Relaxed structures: Ga2PAs

One point defect at a time was put into Ga2PAs: Ga vacancy (next to 4 P); P-on-As antisite (site 1 of 2). The perfect cell has 32 atoms. Its lattice was held, and the atoms relaxed.

A neutral Ga vacancy (next to 4 P) in Ga2PAs (R3m), 32-atom cell, relaxed in PBEsol (VASP):
{"group": "R3m", "cell": {"a": 7.846, "c": 38.439}, "sites": [["As", "3a", 0, 0, 0.1891], ["As", "3a", 0, 0, 0.4361], ["As", "9b", 0.167, 0.334, 0.7694], ["As", "9b", 0.1674, 0.3349, 0.523], ["Ga", "3a", 0, 0, 0.2534], ["Ga", "3a", 0, 0, 0.5001], ["Ga", "3a", 0, 0, 0.7464], ["Ga", "9b", 0.0004, 0.5002, 0.4997], ["Ga", "9b", 0.0008, 0.5004, 0.7447], ["Ga", "9b", 0.005, 0.5025, 0.0004], ["Ga", "9b", 0.1715, 0.3429, 0.5879], ["P", "3a", 0, 0, 0.6854], ["P", "3a", 0, 0, 0.9445], ["P", "9b", 0.0108, 0.5054, 0.6845], ["P", "9b", 0.1672, 0.3344, 0.2721]]}

A neutral P-on-As antisite (site 1 of 2) in Ga2PAs (R3m), 32-atom cell, relaxed in PBEsol (VASP):
{"group": "R3m", "cell": {"a": 7.846, "c": 38.439}, "sites": [["As", "3a", 0, 0, 0.4364], ["As", "9b", 0.1668, 0.3337, 0.5221], ["As", "9b", 0.1673, 0.3347, 0.7701], ["Ga", "3a", 0, 0, 0.2508], ["Ga", "3a", 0, 0, 0.5001], ["Ga", "3a", 0, 0, 0.7481], ["Ga", "3a", 0, 0, 0.9999], ["Ga", "9b", 0.0001, 0.5, 0.7475], ["Ga", "9b", 0.0004, 0.5002, 0.2524], ["Ga", "9b", 0.0005, 0.5003, 0.9998], ["Ga", "9b", 0.1703, 0.3406, 0.8339], ["P", "3a", 0, 0, 0.1887], ["P", "3a", 0, 0, 0.6864], ["P", "3a", 0, 0, 0.9385], ["P", "9b", 0.0001, 0.5, 0.6862], ["P", "9b", 0.0012, 0.5006, 0.9383]]}
